Relaxed structures: Ca2AuN

In Ca2AuN, every Ca atom was replaced by Mg or Ba. Each began in the structure of Ca2AuN, and the atoms and the lattice relaxed within its symmetry.

Ca2AuN (R3m), relaxed in PBEsol (Quantum ESPRESSO):
{"group": "R3m", "cell": {"a": 3.57, "c": 21.174}, "sites": [["Au", "3a", 0, 0, 0.558], ["Ca", "3a", 0, 0, 0.7832], ["Ca", "3a", 0, 0, 0.9992], ["N", "3a", 0, 0, 0.392]]}

Ca2AuN (R3m), relaxed in LDA (SIESTA):
{"group": "R3m", "cell": {"a": 3.503, "c": 21.129}, "sites": [["Au", "3a", 0, 0, 0.4421], ["Ca", "3a", 0, 0, 0.0007], ["Ca", "3a", 0, 0, 0.2167], ["N", "3a", 0, 0, 0.608]]}

Mg2AuN (R3m), relaxed in r2SCAN (VASP):
{"group": "R3m", "cell": {"a": 3.181, "c": 19.573}, "sites": [["Au", "3a", 0, 0, 0.5576], ["Mg", "3a", 0, 0, 0.005], ["Mg", "3a", 0, 0, 0.7774], ["N", "3a", 0, 0, 0.3924]]}

Mg2AuN (R3m), relaxed in PBEsol (Quantum ESPRESSO):
{"group": "R3m", "cell": {"a": 3.165, "c": 19.641}, "sites": [["Au", "3a", 0, 0, 0.5575], ["Mg", "3a", 0, 0, 0.0047], ["Mg", "3a", 0, 0, 0.7779], ["N", "3a", 0, 0, 0.3924]]}

Mg2AuN (R3m), relaxed in LDA (SIESTA):
{"group": "R3m", "cell": {"a": 3.148, "c": 19.492}, "sites": [["Au", "3a", 0, 0, 0.4425], ["Mg", "3a", 0, 0, 0.2217], ["Mg", "3a", 0, 0, 0.9956], ["N", "3a", 0, 0, 0.6076]]}

Ba2AuN (R3m), relaxed in PBEsol (Quantum ESPRESSO):
{"group": "R3m", "cell": {"a": 3.991, "c": 23.489}, "sites": [["Au", "3a", 0, 0, 0.5582], ["Ba", "3a", 0, 0, 0.7885], ["Ba", "3a", 0, 0, 0.9945], ["N", "3a", 0, 0, 0.3913]]}

Ba2AuN (R3m), relaxed in LDA (SIESTA):
{"group": "R3m", "cell": {"a": 3.909, "c": 23.464}, "sites": [["Au", "3a", 0, 0, 0.442], ["Ba", "3a", 0, 0, 0.0056], ["Ba", "3a", 0, 0, 0.2112], ["N", "3a", 0, 0, 0.6088]]}
